MgCdZnTe3 (P1)

MgCdZnTe3 was modelled from Mg2ZnSe3 (Cc) by replacing 50% of the Mg by Cd in an ordered pattern, then replacing Se by Te.

Our DFT code relaxed the cell in PBEsol, with our DFT code's soft PAW datasets, plane waves to 420 eV, Gaussian smearing of 0.02 eV. That geometry also served for G0W0@PBE (VASP) and optB86b-vdW+U (VASP; U = 7.5 eV on Zn d).

Computing times, on virtual CPUs of a shared AMD EPYC server
Method | k-points | One run
PBEsol (our DFT code) | 4×4×4 | 2.9 min on 1 CPU
optB86b-vdW+U (VASP) | 4×4×4 | not given
r2SCAN (our DFT code) | 4×4×4 | 60 s on 2 CPUs
TASK (GPAW) | 4×4×4 | not given
HSE06 (VASP) | 2×2×2 | not given
DD-r2SCANH (VASP) | 2×2×2 | not given
G0W0@PBE (VASP) | 2×2×2 | not given
One run is the wall time to compute the 12-atom cell from scratch, at fixed geometry with those k-points, plus any analysis of its bands, orbitals and charges, which differs between methods. One run of DD-r2SCANH (VASP) leaves out the run for its permittivity.

The G0W0@PBE gap is rough, as its basis and k-mesh aren't fully converged. Spin-orbit coupling is left out of the properties listed below, though the crystal holds Te.

Band gap (eV): PBEsol gives 1.36, G0W0@PBE gives 2.41, optB86b-vdW+U gives 1.50
Formation energy (eV/atom): PBEsol gives −0.528
Volume per atom (Å³): PBEsol gives 31.69
Mean static permittivity: PBEsol gives 10.2

In PBEsol the gap is direct; the valence edge is mainly Te p; the conduction edge is mainly Te s, Cd s and Zn s. r2SCAN in our DFT code disagrees on the formation energy, giving −0.721 eV/atom.

At 0 K, PBEsol finds no imaginary vibration at the zone centre.

data_MgCdZnTe3
_symmetry_space_group_name_H-M 'P1'
_symmetry_Int_Tables_number 1
_cell_length_a 7.729
_cell_length_b 7.745
_cell_length_c 7.762
_cell_angle_alpha 60.09
_cell_angle_beta 80.54
_cell_angle_gamma 70.77
loop_
_atom_site_label
_atom_site_fract_x
_atom_site_fract_y
_atom_site_fract_z
Cd1 0.9997 0.0859 0.832
Mg1 0.5007 0.9171 0.169
Cd2 0.4997 0.2552 0.492
Mg2 0.0005 0.7456 0.507
Zn1 0.9987 0.422 0.1598
Zn2 0.4984 0.5818 0.8401
Te1 0.881 0.7762 0.1709
Te2 0.3839 0.9449 0.8338
Te3 0.3803 0.6253 0.517
Te4 0.8835 0.1379 0.4807
Te5 0.8613 0.4626 0.8477
Te6 0.3615 0.3085 0.15